Computed properties of BaNaSeF (P4/nmm)

BaNaSeF was derived from BaAgSeF (P4/nmm) by replacing Ag by Na.

We optimised the atoms and lattice with plane-wave PBEsol in VASP, keeping the symmetry. We then ran the hybrid HSE06 (VASP) on the result. For comparison we relaxed it with the machine-learned potential SevenNet-0 and r2SCAN (VASP).

Computing times, on virtual CPUs of a shared Intel Xeon server
Method | k-points | One run
PBEsol (VASP) | 6×6×3 | 2.9 min on 1 CPU
r2SCAN (VASP) | 6×6×3 | 3.9 min on 2 CPUs
HSE06 (VASP) | 4×4×2 | 3 min on 12 CPUs
HSE06+BSE (VASP) | 6×6×3 | 24 min on 16 CPUs
SevenNet-0 | n/a | under 1 s on 1 CPU
One run is the wall time to compute the 8-atom cell from scratch, at fixed geometry with those k-points, plus any analysis of its bands, orbitals and charges, which differs between methods. Semilocal runs correct the energies, forces and stresses of HSE06 (VASP) for a coarse k-mesh, and a single run's time leaves them out. The time of a method with +BSE in its name includes its semilocal bands and screening, but not the run whose gap it borrows.

The HSE06 k-mesh is coarse, which can put its gap about 0.05 eV off.

Tetragonal, P4/nmm (No. 129, origin choice 1), with a = 4.389 Å, c = 9.787 Å
F 2b (0, 0, 1/2)
Se 2c (0, 1/2, 0.189)
Na 2a (0, 0, 0)
Ba 2c (1/2, 0, 0.353)

Ba has 4 F at 2.63 Å.

Band gap (eV): PBEsol gives 2.78, HSE06 gives 3.88, r2SCAN gives 3.47
Formation energy (eV/atom): PBEsol gives −2.367, SevenNet-0 gives −2.365, r2SCAN gives −2.646
Volume per atom (Å³): PBEsol gives 23.57, SevenNet-0 gives 25.18, r2SCAN gives 24.20
Mean static permittivity: PBEsol gives 11.4
Bulk modulus (GPa): PBEsol gives 40, SevenNet-0 gives 36
Harmonic-mean electron mass (m_e): PBEsol gives 0.312, HSE06 gives 0.338, r2SCAN gives 0.351
Harmonic-mean hole mass (m_e): PBEsol gives 0.88, HSE06 gives 0.94
Long-wavelength refractive index: PBEsol gives 2.04
Shear modulus (GPa): PBEsol gives 21, SevenNet-0 gives 17
Debye temperature from elasticity (K): PBEsol gives 249, SevenNet-0 gives 224
Highest TO phonon at Γ (cm⁻¹): PBEsol gives 286, SevenNet-0 gives 275

In PBEsol the gap is direct; the valence edge is mainly Se p; the conduction edge is mainly Se s and Na s. Excitons were added by the Bethe-Salpeter equation (HSE06+BSE, in VASP), on PBEsol bands moved rigidly to the gap of HSE06. The equation's k-mesh and limited bands can put its refractive index 5% off, or 10% near the absorption edge. HSE06's gap is often 1 to 3 eV too narrow in a wide-gap crystal, and about 1 eV in a thin film, which puts the excitons too low by as much, and an index up to 15% too high. In HSE06+BSE, the mean refractive index at 589 nm is 2.26.

At 0 K, PBEsol finds no imaginary vibration at the zone centre.